Crystal record: CsRbK2O4 (C2)

CsRbK2O4 was derived from CsKO2 (C2/c) by replacing 50% of the Cs by Rb in an ordered pattern.

The geometry is from r2SCAN (our DFT code, 500 eV cutoff) under symmetry constraints. Single-point runs followed with the hybrid HSE06 (VASP). Values from PBEsol (our DFT code) and the machine-learned potential MACE-MPA-0 follow a separate relaxation.

Computing times, on virtual CPUs of a shared AMD EPYC server
Method | k-points | One run
r2SCAN (our DFT code) | 5×5×4 | 60 s on 1 CPU
PBEsol (our DFT code) | 5×5×4 | 31 s on 1 CPU
SCAN+rVV10 (VASP) | 5×5×4 | not given
SCAN (VASP) | 5×5×4 | not given
r2SCANh (VASP) | 3×3×2 | not given
HSE06 (VASP) | 3×3×2 | not given
MACE-MPA-0 | n/a | under 1 s on 1 CPU
One run is the wall time to compute the 8-atom cell from scratch, at fixed geometry with those k-points, plus any analysis of its bands, orbitals and charges, which differs between methods.

The crystal is monoclinic (C2). Its primitive cell in fractional coordinates:
a, b, c = 5.068, 5.068, 6.784 Å; α, β, γ = 94.91°, 94.91°, 91.69°
O 0.0621 0.3984 0.446
O 0.912 0.5866 0.5739
O 0.6016 0.9379 0.054
O 0.4134 0.088 0.9261
K 0.4081 0.5919 0.75
K 0.594 0.406 0.25
Rb 0.8997 0.1003 0.75
Cs 0.1091 0.8909 0.25

Cs has 6 O at 2.82 to 3.01 Å; Rb has 6 O at 2.77 to 2.83 Å.

Property | r2SCAN | HSE06 | PBEsol | MACE-MPA-0
Band gap (eV) | 2.65 | 3.75 | 2.23 | n/a
Formation energy (eV/atom) | −1.137 | n/a | −1.077 | −1.125
Volume per atom (Å³) | 21.61 | n/a | 21.09 | 23.17
Mean static permittivity | 7.1 | n/a | 7.6 | n/a
Bulk modulus (GPa) | n/a | n/a | 30 | n/a
Harmonic-mean electron mass (m_e) | 1.023 | n/a | 0.973 | n/a

In r2SCAN the gap is nearly direct; the valence edge is mainly O p.

At 0 K, r2SCAN finds no imaginary vibration at the zone centre, though MACE-MPA-0 finds it unstable against strain.